Crystal record: In2C3N6 (R32)

This crystal was derived from Lu2C3N6 (R32) by replacing Lu by In.

How was it computed?
The geometry is from r2SCAN (our DFT code, 500 eV cutoff) under symmetry constraints. Values from the hybrid HSE06 (our DFT code) and PBEsol (our DFT code) follow a separate relaxation.

Computing times, on virtual CPUs of a shared AMD EPYC server
Method | k-points | One run
r2SCAN (our DFT code) | 5×5×5 | 28 s on 1 CPU
PBEsol (our DFT code) | 5×5×5 | 20 s on 1 CPU
SCAN+rVV10 (VASP) | 5×5×5 | not given
r2SCAN+SOC (our DFT code) | 5×5×5 | 65 s on 1 CPU
TPSSh (VASP) | 3×3×3 | not given
HSE06 (our DFT code) | 3×3×3 | 48 s on 1 CPU
One run is the wall time to compute the 11-atom cell from scratch, at fixed geometry with those k-points, plus any analysis of its bands, orbitals and charges, which differs between methods. Semilocal runs correct the energies, forces and stresses of TPSSh (VASP) and HSE06 (our DFT code) for a coarse k-mesh, and a single run's time leaves them out.

The formation energy's elemental references include diamond-cubic C. The HSE06 k-mesh is coarse, which can put its gap about 0.05 eV off.

Where are the atoms?
The crystal is trigonal (R32). Its primitive cell in extended XYZ format, in Å:
11
Lattice="0 -4.9015 3.5256 -3.0533 -4.9015 -1.7628 3.0533 -4.9015 -1.7628" pbc="T T T"
C -2.173 -4.901 -0.238
C 1.292 -4.901 -1.763
C 0.88 -4.901 2.001
N 0.446 -3.778 1.801
N -1.783 -3.778 -0.515
N 1.337 -3.778 -1.287
N -1.783 -10.926 0.515
N 1.337 -10.926 1.287
N 0.446 -10.926 -1.801
In 0 -2.557 0
In 0 -12.148 0

In has 6 N at 2.22 to 2.29 Å.

What is known of its stability?
At 0 K, r2SCAN finds no imaginary vibration at the zone centre.

What does the calculation predict?
Property | r2SCAN | HSE06 | PBEsol
Band gap (eV) | 2.39 | 3.12 | 1.98
Formation energy (eV/atom) | 0.004 | 0.132 | 0.091
Volume per atom (Å³) | 14.39 | 14.41 | 14.38
Bulk modulus (GPa) | n/a | 97 | 92
Harmonic-mean electron mass (m_e) | 1.235 | 1.104 | 1.427
Harmonic-mean hole mass (m_e) | 1.46 | 1.47 | 1.60

In r2SCAN the gap is indirect; the valence edge is mainly N p; the conduction edge is mainly In s, N p and C p.